Hexagonal HfCo2Ga from first principles

The starting structure is a calculated one from the Open Quantum Materials Database.

Method
r2SCAN: meta-GGA DFT (our DFT code), gave the structure
PBEsol: plane-wave DFT (our DFT code), relaxed for itself
MACE-MPA-0: machine-learned potential, relaxed for itself
HSE06: hybrid DFT (our DFT code), relaxed for itself

Computing times, on virtual CPUs of a shared AMD EPYC server
Method | k-points | One run
r2SCAN (our DFT code) | 11×11×5 | 44 s on 1 CPU
r2SCAN (VASP) | 11×11×5 | not given
PBEsol (our DFT code) | 11×11×5 | 33 s on 1 CPU
TM (VASP) | 11×11×5 | not given
r2SCAN+rVV10 (our DFT code) | 11×11×5 | 31 s on 1 CPU
HSE06 (our DFT code) | 10×10×5 | 78 s on 12 CPUs
MACE-MPA-0 | n/a | under 1 s on 1 CPU
PBEsol+DMFT (w2dynamics) | 10×10×4 | not given
One run is the wall time to compute the 8-atom cell from scratch, at fixed geometry with those k-points, plus any analysis of its bands, orbitals and charges, which differs between methods. DMFT's k-points and times are for primitive cells, which can have fewer atoms, and one run covers its bands and all the iterations of its loop.

The properties listed below are for a state with no moment on Co. HSE06 tends to make a metal's bands too wide and its moments too large, so a GGA is often nearer to measurement. The density of states is a broadened average over interpolated bands, and can be 20% or more from the value at the Fermi level itself.

Structure
The crystal is hexagonal (P63/mmc). Its primitive cell in POSCAR format:
HfCo2Ga
1.0
4.0238 0 0
-2.0119 3.4847 0
0 0 7.9402
Co Ga Hf
4 2 2
Direct
0.3333 0.6667 0.5944
0.6667 0.3333 0.4056
0.6667 0.3333 0.0944
0.3333 0.6667 0.9056
0 0 0
0 0 0.5
0.3333 0.6667 0.25
0.6667 0.3333 0.75

Stability
At 0 K, PBEsol finds no imaginary vibration at the zone centre.

Properties
Property | r2SCAN | PBEsol | MACE-MPA-0 | HSE06
Formation energy (eV/atom) | −0.267 | −0.409 | −0.403 | −0.072
Bulk modulus (GPa) | n/a | 183 | 165 | 180
Density of states within 0.4 eV of E_F (states/eV per atom) | 1.12 | 1.18 | n/a | 0.57
Shear modulus (GPa) | n/a | 67 | 60 | 66

Experiment
A sample of this composition has been made, with a cell that fits Fm-3m (quoted by Kandpal, 2006).